Computed properties of C6H14AuN4O12 (P-1)

This crystal was modelled from C6H14CuN4O12 (P-1) by replacing Cu by Au. The last r2SCAN+D3(BJ) run on this cell left a force of 0.08 eV/Å, so it isn't at rest in the electronic state that this run found.

We optimised the atoms and lattice with plane-wave r2SCAN+D3(BJ) in our DFT code, keeping the symmetry. For comparison we relaxed it with rVV10 (our DFT code).

Computing times, on virtual CPUs of a shared AMD EPYC server
Method | k-points | One run
r2SCAN+D3(BJ) (our DFT code) | 6×5×3 | 3.1 min on 1 CPU
r2SCAN+D3(BJ) (VASP) | 6×5×3 | not given
rVV10 (our DFT code) | 6×5×3 | 2 min on 1 CPU
r2SCAN (our DFT code) | 6×5×3 | 2 min on 2 CPUs
HSE06+D3(BJ) (our DFT code) | 6×5×3 | 3.1 min on 12 CPUs
One run is the wall time to compute the 37-atom cell from scratch, at fixed geometry with those k-points, plus any analysis of its bands, orbitals and charges, which differs between methods.

The formation energy's elemental references include diamond-cubic C. The density of states is a broadened average over interpolated bands, and can be 20% or more from the value at the Fermi level itself.

The crystal is triclinic, P-1 (No. 2), with a = 5.211 Å, b = 6.710 Å, c = 10.404 Å, α = 76.9°, β = 87.5°, γ = 71.3°. Its sites are H 2i (0.237, 0.372, 0.5429), 2i (0.854, 0.163, 0.4053), 2i (0.511, 0.331, 0.3806), 2i (0.224, 0.283, 0.0353), 2i (0.225, 0.131, 0.1808), 2i (0.494, 0.593, 0.1192), 2i (0.792, 0.430, 0.1101); C 2i (0.252, 0.168, 0.7202), 2i (0.034, 0.677, 0.2634), 2i (0.625, 0.147, 0.5661); N 2i (0.362, 0.241, 0.6059), 2i (0.668, 0.227, 0.4409); O 2i (0.358, 0.001, 0.8012), 2i (0.153, 0.720, 0.1560), 2i (0.135, 0.521, 0.3548), 2i (0.798, 0.005, 0.6428), 2i (0.113, 0.216, 0.1012), 2i (0.681, 0.581, 0.0973); Au 1a (0, 0, 0).

Formation energy (eV/atom): r2SCAN+D3(BJ) gives −0.793, rVV10 gives −0.799
Volume per atom (Å³): r2SCAN+D3(BJ) gives 9.07, rVV10 gives 9.32
Density of states within 0.4 eV of E_F (states/eV per atom): r2SCAN+D3(BJ) gives 0.08, rVV10 gives 0.08

It has no band gap in r2SCAN+D3(BJ), and the states at the Fermi level are mainly Au d and O p. It has none in HSE06+D3(BJ) either.